Relaxed structures: WMoO6

In WMoO6, every Mo atom was replaced by Se, Te or Re. Each began in the structure of WMoO6, and the atoms and the lattice relaxed within its symmetry.

WSeO6 (P4mm), unstable to distortion according to a learned potential, relaxed in PBEsol (VASP) (doubtful):
{"group": "P4mm", "cell": {"a": 5.079, "c": 4.03}, "sites": [["O", "1a", 0, 0, 0.5042], ["O", "1b", 0.5, 0.5, 0.5059], ["O", "4d", 0.2604, 0.2604, 0.0043], ["Se", "1b", 0.5, 0.5, 0.9053], ["W", "1a", 0, 0, 0.0675]]}

WTeO6 (P4mm), unstable to distortion according to a learned potential, relaxed in PBEsol (VASP) (doubtful):
{"group": "P4mm", "cell": {"a": 5.359, "c": 3.796}, "sites": [["O", "1a", 0, 0, 0.4999], ["O", "1b", 0.5, 0.5, 0.4995], ["O", "4d", 0.2498, 0.2498, 0.9996], ["Te", "1b", 0.5, 0.5, 0.9994], ["W", "1a", 0, 0, 0.003]]}

WSeO6 (P4mm), held on the lattice of WMoO6, relaxed in PBEsol (VASP) (doubtful):
{"group": "P4mm", "cell": {"a": 5.304, "c": 3.964}, "sites": [["O", "1a", 0, 0, 0.5004], ["O", "1b", 0.5, 0.5, 0.5167], ["O", "4d", 0.2552, 0.2552, 0.0004], ["Se", "1b", 0.5, 0.5, 0.9306], ["W", "1a", 0, 0, 0.0509]]}
